Relaxed structures: Zr2NbO6

In Zr2NbO6, every Nb atom was replaced by Ge or Hf. Each began in the structure of Zr2NbO6, and the atoms and the lattice relaxed within its symmetry.

Zr2GeO6 (P-3m1), held on the lattice of Zr2NbO6, relaxed in PBE (Quantum ESPRESSO):
{"group": "P-3m1", "cell": {"a": 3.592, "c": 8.798}, "sites": [["Ge", "1a", 0, 0, 0], ["O", "2c", 0, 0, 0.2324], ["O", "2d", "1/3", "2/3", 0.0729], ["O", "2d", "1/3", "2/3", 0.5891], ["Zr", "2d", "1/3", "2/3", 0.3229]]}
